Relaxed structures: Fe3Ge

The amount of Ni in Fe3Ge was varied, by putting it in place of one Fe atom in cells of 24, 16 and 8 atoms. In each cell the atoms and the lattice relaxed.

Ni substituting for Fe in Fe3Ge (P63/mmc), 5.56% Ni, spin-polarized, relaxed in r2SCAN:
24
Lattice="5.1399 0 4.2221 -2.576 4.4943 4.2294 -2.576 -4.4943 4.2294" pbc="T T T"
Fe 0 -1.449 3.175
Fe -1.249 0.729 3.167
Fe 1.209 0.679 3.172
Fe -2.577 -3.023 5.286
Ge -0.005 -2.972 5.31
Fe -1.25 -0.701 5.292
Fe 1.242 -0.703 5.306
Fe 3.886 -0.707 5.303
Ge -2.577 1.518 5.286
Fe -0.005 1.475 5.28
Ge 2.567 1.522 5.255
Fe -1.324 3.787 5.262
Fe 1.353 -3.815 7.393
Ni -0.007 -1.601 7.397
Ge -2.542 -1.502 7.388
Ge 2.528 -1.502 7.406
Fe -3.905 0.729 7.405
Fe -1.227 0.718 7.411
Fe 1.213 0.718 7.383
Ge -0.007 2.986 7.397
Fe 2.562 3.045 7.39
Fe -1.256 -0.703 9.488
Fe 1.236 -0.701 9.503
Fe -0.009 1.475 9.514

Ni substituting for Fe in Fe3Ge (P63/mmc), 5.56% Ni, spin-polarized, relaxed in PBEsol:
24
Lattice="5.0344 0 4.1402 -2.5166 4.3919 4.1394 -2.5166 -4.3919 4.1394" pbc="T T T"
Fe 0.003 -1.444 3.109
Fe -1.232 0.713 3.11
Fe 1.211 0.687 3.107
Fe -2.516 -2.948 5.174
Ge 0.003 -2.911 5.18
Fe -1.228 -0.706 5.177
Fe 1.231 -0.696 5.181
Fe 3.807 -0.706 5.179
Fe 0.002 1.447 5.167
Ge -2.516 1.474 5.174
Ge 2.515 1.481 5.17
Fe -1.289 3.686 5.171
Fe 1.307 -3.704 7.242
Ge -2.503 -1.464 7.241
Ni 0.001 -1.496 7.244
Ge 2.504 -1.464 7.248
Fe -3.801 0.713 7.239
Fe -1.23 0.714 7.241
Fe 1.231 0.714 7.248
Ge 0.001 2.915 7.244
Fe 2.515 2.948 7.241
Fe -1.23 -0.696 9.308
Fe 1.23 -0.706 9.312
Fe -0.001 1.447 9.322

Ni substituting for Fe in Fe3Ge (P63/mmc), 5.56% Ni, spin-polarized, relaxed in HSE06:
24
Lattice="5.1723 0 4.2922 -2.5997 4.6347 4.3088 -2.5997 -4.6347 4.3088" pbc="T T T"
Fe -0.032 -1.619 3.232
Fe 1.194 0.631 3.202
Fe -1.284 0.705 3.213
Ge 2.561 1.598 5.319
Fe -1.34 3.963 5.347
Fe -2.602 -3.016 5.385
Ge 0.007 -3.036 5.434
Fe -1.264 -0.685 5.37
Fe 1.239 -0.656 5.402
Fe 3.908 -0.671 5.406
Ge -2.602 1.569 5.385
Fe -0.034 1.616 5.379
Ni -0.016 -1.721 7.531
Ge -2.509 -1.57 7.528
Ge 2.477 -1.57 7.534
Fe -1.235 0.699 7.529
Fe 1.203 0.699 7.533
Fe 2.6 3.016 7.521
Ge -0.016 3.07 7.531
Fe 1.374 -4.003 7.55
Fe -3.92 0.705 7.557
Fe -1.271 -0.656 9.659
Fe 1.233 -0.685 9.691
Fe 0.002 1.616 9.683

Ni substituting for Fe in Fe3Ge (P63/mmc), 8.33% Ni, spin-polarized, relaxed in r2SCAN:
16
Lattice="5.1405 0 0 -2.5703 4.5033 0 0 0 8.4361" pbc="T T T"
Fe 0 1.479 1.042
Ge 2.57 1.526 1.085
Fe -1.325 3.799 1.074
Fe 1.325 3.799 1.074
Fe 1.208 0.684 3.164
Fe 3.932 0.684 3.164
Ni 2.57 2.896 3.164
Ge 0 2.972 3.164
Ge 2.57 1.526 5.243
Fe 0 1.479 5.285
Fe -1.325 3.799 5.253
Fe 1.325 3.799 5.253
Fe 1.233 0.741 7.382
Fe 3.908 0.741 7.382
Ge 0 3.022 7.382
Fe 2.57 3.078 7.382

Ni substituting for Fe in Fe3Ge (P63/mmc), 8.33% Ni, spin-polarized, relaxed in PBEsol:
16
Lattice="5.0182 0 0 -2.5091 4.404 0 0 0 8.2693" pbc="T T T"
Fe 0 1.455 1.041
Ge 2.509 1.49 1.036
Fe -1.282 3.705 1.036
Fe 1.282 3.705 1.036
Fe 1.209 0.692 3.101
Fe 3.809 0.692 3.101
Ge 0 2.928 3.101
Ni 2.509 2.89 3.101
Fe 0 1.455 5.161
Ge 2.509 1.49 5.166
Fe -1.282 3.705 5.166
Fe 1.282 3.705 5.166
Fe 1.224 0.718 7.236
Fe 3.795 0.718 7.236
Ge 0 2.937 7.236
Fe 2.509 2.947 7.236

Ni substituting for Fe in Fe3Ge (P63/mmc), 8.33% Ni, spin-polarized, relaxed in HSE06:
16
Lattice="5.1793 0 0 -2.5897 4.6187 0 0 0 8.5907" pbc="T T T"
Fe 0 1.604 1.055
Ge 2.59 1.583 1.114
Fe -1.338 3.941 1.107
Fe 1.338 3.941 1.107
Fe 1.221 0.681 3.222
Fe 3.958 0.681 3.222
Ni 2.59 2.931 3.222
Ge 0 3.047 3.222
Ge 2.59 1.583 5.329
Fe -1.338 3.941 5.336
Fe 1.338 3.941 5.336
Fe 0 1.604 5.388
Fe 1.231 0.694 7.517
Fe 3.948 0.694 7.517
Fe 2.59 3.008 7.517
Ge 0 3.078 7.517

Ni substituting for Fe in Fe3Ge (P63/mmc), 16.7% Ni, spin-polarized, relaxed in r2SCAN:
8
Lattice="0 0 4.1881 5.0935 0 0 2.5468 4.5334 0" pbc="T T T"
Fe 5.094 1.526 1.047
Ge 2.547 1.584 1.047
Fe 3.798 3.858 1.047
Fe 6.389 3.858 1.047
Fe 1.201 0.691 3.141
Fe 3.892 0.691 3.141
Ni 2.547 2.918 3.141
Ge 5.094 3.006 3.141

Ni substituting for Fe in Fe3Ge (P63/mmc), 16.7% Ni, spin-polarized, relaxed in PBEsol:
8
Lattice="0 0 4.1265 4.999 0 0 2.4995 4.4225 0" pbc="T T T"
Ge 2.499 1.522 1.032
Fe 4.999 1.483 1.032
Fe 3.741 3.737 1.032
Fe 6.257 3.737 1.032
Fe 1.204 0.691 3.095
Fe 3.795 0.691 3.095
Ni 2.499 2.895 3.095
Ge 4.999 2.934 3.095

Ni substituting for Fe in Fe3Ge (P63/mmc), 16.7% Ni, spin-polarized, relaxed in HSE06:
8
Lattice="0 0 4.2355 5.1594 0 0 2.5797 4.6581 0" pbc="T T T"
Ge 2.58 1.606 1.059
Fe 5.159 1.601 1.059
Fe 3.829 3.981 1.059
Fe 6.49 3.981 1.059
Fe 1.211 0.695 3.177
Fe 3.948 0.695 3.177
Ni 2.58 2.98 3.177
Ge 5.159 3.093 3.177
